Relaxed structures: Sr2LaSbO6

One point defect at a time was put into Sr2LaSbO6: Sr vacancy; La-on-Sr antisite; Sb vacancy. The perfect cell has 40 atoms. Its lattice was held, and the atoms relaxed.

Sr2LaSbO6 (P21/c), relaxed in r2SCAN:
{"group": "P2_1/c", "cell": {"a": 5.907, "b": 6.055, "c": 10.266, "beta": 124.69}, "sites": [["La", "2a", 0, 0, 0], ["O", "4e", 0.1792, 0.0369, 0.2742], ["O", "4e", 0.2745, 0.6859, 0.0463], ["O", "4e", 0.3758, 0.2291, 0.0557], ["Sb", "2d", 0.5, 0, 0.5], ["Sr", "4e", 0.2618, 0.0444, 0.7492]]}

Sr2LaSbO6 (P21/c), relaxed in PBEsol:
{"group": "P2_1/c", "cell": {"a": 5.877, "b": 6.035, "c": 10.218, "beta": 124.65}, "sites": [["La", "2a", 0, 0, 0], ["O", "4e", 0.1753, 0.0385, 0.2728], ["O", "4e", 0.2738, 0.6871, 0.0476], ["O", "4e", 0.3759, 0.2271, 0.0572], ["Sb", "2d", 0.5, 0, 0.5], ["Sr", "4e", 0.2625, 0.0456, 0.7491]]}

Sr2LaSbO6 (P21/c), relaxed in r2SCAN+rVV10:
{"group": "P2_1/c", "cell": {"a": 5.888, "b": 6.038, "c": 10.233, "beta": 124.7}, "sites": [["La", "2a", 0, 0, 0], ["O", "4e", 0.1783, 0.0369, 0.274], ["O", "4e", 0.2741, 0.6853, 0.0466], ["O", "4e", 0.3766, 0.2282, 0.0559], ["Sb", "2d", 0.5, 0, 0.5], ["Sr", "4e", 0.2619, 0.045, 0.7493]]}

A neutral Sr vacancy in Sr2LaSbO6 (P21/c), 40-atom cell, spin-polarized, relaxed in r2SCAN:
39
Lattice="5.9071 6.0553 -0.0217 -5.9071 6.0553 0.0217 -5.8113 0 8.463" pbc="T T T"
La -0.05 0.078 0.005
O 1.463 1.881 0.237
La -0.018 5.774 0.179
O 1.253 7.873 0.247
O 2.108 4.764 0.298
O -4.08 4.67 0.411
O -2.642 2.804 1.844
O -2.384 8.849 1.898
Sr -3.086 6.354 2.097
Sr 2.947 6.354 2.094
Sr 0.118 9.301 2.057
O -6.397 5.797 2.341
O -0.592 6.013 2.424
O 1.142 7.812 3.846
O -4.272 4.818 3.889
O 1.739 5.17 3.943
O -4.669 7.474 3.982
La -2.669 3.104 4.131
La -3.078 9.145 4.134
Sb -5.886 5.952 4.265
Sb 0.059 6.163 4.278
O -7.012 4.367 4.62
O -7.418 7.166 4.637
O -1.521 7.326 4.688
O -0.967 4.589 4.924
Sr -5.814 2.884 6.239
O -5.427 6.006 6.227
O 0.668 6.441 6.173
Sr -8.712 5.791 6.348
Sr -2.918 5.863 6.311
O -3.234 3.224 6.492
Sr -5.946 8.627 6.463
O -3.561 9.264 6.481
O -7.314 4.147 7.907
O -1.875 7.425 7.98
O -7.664 7.37 8.079
O -6.996 10.113 8.173
Sb -8.674 9.097 8.449
Sb -2.954 9.058 8.364

A neutral Sr vacancy in Sr2LaSbO6 (P21/c), 40-atom cell, spin-polarized, relaxed in PBEsol:
39
Lattice="5.8772 6.0351 -0.0206 -5.8772 6.0351 0.0206 -5.7804 0 8.4259" pbc="T T T"
La -0.039 0.088 0.025
La -0.017 5.776 0.156
O 1.452 1.847 0.258
O 2.09 4.763 0.299
O 1.244 7.843 0.251
O -4.065 4.663 0.438
O -2.611 2.774 1.843
O -2.349 8.816 1.908
Sr 0.125 9.27 2.046
Sr -3.053 6.341 2.092
Sr 2.903 6.328 2.085
O -6.416 5.75 2.33
O -0.576 6.001 2.391
O -4.243 4.796 3.841
O 1.142 7.793 3.826
O 1.752 5.141 3.933
O -4.636 7.459 3.918
La -2.677 3.081 4.114
La -3.051 9.109 4.124
Sb -5.853 5.935 4.246
Sb 0.059 6.134 4.262
O -6.977 4.345 4.639
O -7.384 7.156 4.64
O -1.533 7.301 4.67
O -0.985 4.553 4.887
Sr -5.8 2.842 6.228
O -5.355 6.017 6.203
O 0.657 6.407 6.167
Sr -8.676 5.781 6.322
Sr -2.87 5.811 6.298
Sr -5.926 8.611 6.436
O -3.562 9.263 6.443
O -3.246 3.21 6.451
O -7.268 4.156 7.857
O -1.839 7.409 7.911
O -7.592 7.346 8.027
O -6.965 10.104 8.117
Sb -2.932 9.033 8.326
Sb -8.639 9.057 8.416

A neutral Sr vacancy in Sr2LaSbO6 (P21/c), 40-atom cell, spin-polarized, relaxed in r2SCAN+rVV10:
39
Lattice="5.8881 6.0377 -0.0223 -5.8881 6.0377 0.0223 -5.7935 0 8.4346" pbc="T T T"
O 1.438 1.896 0.242
La -0.023 5.745 0.199
O 2.113 4.759 0.293
O 1.246 7.843 0.254
O -4.064 4.659 0.41
O -2.608 2.806 1.834
O -2.374 8.819 1.895
Sr 0.115 9.285 2.049
Sr -3.102 6.34 2.089
Sr 2.952 6.346 2.086
O -6.355 5.792 2.322
O -0.632 5.964 2.433
O 1.141 7.79 3.811
O -4.249 4.805 3.886
O 1.734 5.16 3.914
O -4.664 7.462 3.994
La -2.639 3.108 4.109
La -3.075 9.12 4.119
Sb -5.87 5.934 4.25
Sb 0.058 6.149 4.266
O -6.99 4.345 4.581
O -7.409 7.138 4.613
O -1.515 7.31 4.688
O -0.946 4.578 4.946
O 0.694 6.443 6.146
Sr -5.781 2.894 6.209
O -5.434 5.968 6.217
Sr -8.671 5.77 6.325
Sr -2.93 5.851 6.285
Sr -5.93 8.583 6.445
O -3.215 3.212 6.464
O -3.562 9.241 6.458
O -7.287 4.127 7.866
O -1.879 7.394 7.948
O -7.651 7.334 8.062
O -6.962 10.069 8.153
Sb -2.947 9.03 8.334
La -5.847 0.077 8.419
Sb -8.647 9.068 8.421

A neutral La-on-Sr antisite in Sr2LaSbO6 (P21/c), 40-atom cell, relaxed in r2SCAN:
40
Lattice="5.9071 6.0553 -0.0217 -5.9071 6.0553 0.0217 -5.8113 0 8.463" pbc="T T T"
Sb 2.945 3.03 -0.004
O 1.289 1.96 0.417
O 1.886 4.665 0.497
O -4.031 4.761 0.542
O 1.3 7.931 0.514
O -2.39 8.867 1.916
O -2.159 2.753 2.057
La 0.092 3.326 2.064
Sr -2.997 6.337 2.126
Sr 2.89 6.348 2.082
Sr 0.085 9.38 2.109
O -0.546 5.764 2.295
O -6.482 5.839 2.354
O 1.602 4.876 3.731
O 1.1 7.669 3.715
O -4.857 7.756 3.689
O -4.262 4.958 3.843
Sb 0.046 6.042 4.2
Sb -5.87 6.076 4.241
La -2.876 9.089 4.24
La -2.942 3.011 4.257
O -1.554 7.161 4.582
O -1.017 4.399 4.665
O -7.466 7.182 4.704
O -6.901 4.428 4.758
O 0.65 6.243 6.089
O -5.214 6.368 6.108
Sr -2.791 5.764 6.306
Sr -5.904 8.851 6.322
Sr -5.924 2.725 6.387
Sr -8.722 5.777 6.381
O -3.483 9.365 6.468
O -3.464 3.248 6.571
O -1.775 7.337 7.915
O -7.78 7.41 8.032
O -6.975 4.127 8.136
O -7.161 10.17 8.073
La -5.802 6.111 8.407
Sb -8.755 3.025 8.473
La -5.821 12.084 8.459

A neutral La-on-Sr antisite in Sr2LaSbO6 (P21/c), 40-atom cell, relaxed in r2SCAN+rVV10:
40
Lattice="5.8881 6.0377 -0.0223 -5.8881 6.0377 0.0223 -5.7935 0 8.4346" pbc="T T T"
Sb 2.936 3.022 -0.005
O 1.282 1.955 0.415
O -4.012 4.75 0.545
O 1.882 4.657 0.492
O 1.291 7.913 0.512
O -2.384 8.846 1.915
O -2.149 2.74 2.049
La 0.094 3.317 2.06
Sr -2.985 6.324 2.12
Sr 2.881 6.331 2.074
Sr 0.082 9.357 2.103
O -0.548 5.749 2.284
O -6.465 5.824 2.346
O 1.604 4.865 3.715
O -4.842 7.736 3.678
O 1.091 7.653 3.701
O -4.244 4.947 3.828
La -2.934 3.002 4.24
Sb 0.046 6.024 4.185
Sb -5.851 6.059 4.227
La -2.867 9.061 4.231
O -1.009 4.379 4.647
O -1.554 7.136 4.569
O -6.875 4.41 4.744
O -7.447 7.158 4.691
O 0.652 6.224 6.071
O -5.192 6.351 6.087
Sr -2.783 5.741 6.285
Sr -5.89 8.821 6.304
Sr -5.903 2.712 6.363
Sr -8.693 5.758 6.364
O -3.455 3.235 6.545
O -3.483 9.341 6.452
O -1.776 7.314 7.883
O -7.757 7.385 8.008
O -7.134 10.139 8.045
O -6.956 4.114 8.1
Sb -8.73 3.016 8.443
La -5.784 6.093 8.378
La -5.803 12.049 8.43

A neutral Sb vacancy in Sr2LaSbO6 (P21/c), 40-atom cell, spin-polarized, relaxed in r2SCAN:
{"group": "P-1", "cell": {"a": 8.459, "b": 8.459, "c": 10.266, "alpha": 113.42, "beta": 113.42, "gamma": 91.42}, "sites": [["La", "1a", 0, 0, 0], ["La", "1e", 0.5, 0.5, 0], ["La", "2i", 0.2394, 0.7367, 0.4642], ["O", "2i", 0.0599, 0.3243, 0.5672], ["O", "2i", 0.0674, 0.1173, 0.2787], ["O", "2i", 0.0868, 0.3251, 0.0831], ["O", "2i", 0.141, 0.7129, 0.2118], ["O", "2i", 0.1963, 0.5096, 0.9423], ["O", "2i", 0.2353, 0.0456, 0.5461], ["O", "2i", 0.2628, 0.9787, 0.0308], ["O", "2i", 0.2715, 0.462, 0.4608], ["O", "2i", 0.3361, 0.8458, 0.7336], ["O", "2i", 0.4402, 0.3895, 0.7236], ["O", "2i", 0.4428, 0.1782, 0.4354], ["O", "2i", 0.4432, 0.2334, 0.969], ["Sb", "1c", 0, 0.5, 0], ["Sb", "2i", 0.2523, 0.2521, 0.5013], ["Sr", "2i", 0.1174, 0.6561, 0.757], ["Sr", "2i", 0.1283, 0.1345, 0.7548], ["Sr", "2i", 0.404, 0.3245, 0.2412], ["Sr", "2i", 0.4227, 0.8774, 0.2345]]}

A neutral Sb vacancy in Sr2LaSbO6 (P21/c), 40-atom cell, spin-polarized, relaxed in r2SCAN+rVV10:
{"group": "P-1", "cell": {"a": 8.434, "b": 8.434, "c": 10.233, "alpha": 113.42, "beta": 113.42, "gamma": 91.44}, "sites": [["La", "1a", 0, 0, 0], ["La", "1e", 0.5, 0.5, 0], ["La", "2i", 0.2367, 0.7348, 0.4578], ["O", "2i", 0.0586, 0.3243, 0.5662], ["O", "2i", 0.0687, 0.1203, 0.2782], ["O", "2i", 0.0894, 0.3331, 0.0936], ["O", "2i", 0.1392, 0.7201, 0.207], ["O", "2i", 0.1951, 0.5039, 0.9393], ["O", "2i", 0.2325, 0.0435, 0.5434], ["O", "2i", 0.2636, 0.9809, 0.0288], ["O", "2i", 0.2769, 0.4666, 0.4674], ["O", "2i", 0.3355, 0.8511, 0.733], ["O", "2i", 0.4411, 0.3869, 0.7248], ["O", "2i", 0.4445, 0.1787, 0.4369], ["O", "2i", 0.4479, 0.2329, 0.9736], ["Sb", "1c", 0, 0.5, 0], ["Sb", "2i", 0.2526, 0.2522, 0.5017], ["Sr", "2i", 0.1217, 0.6564, 0.7566], ["Sr", "2i", 0.1313, 0.1291, 0.755], ["Sr", "2i", 0.4077, 0.3261, 0.2447], ["Sr", "2i", 0.4247, 0.8806, 0.2347]]}
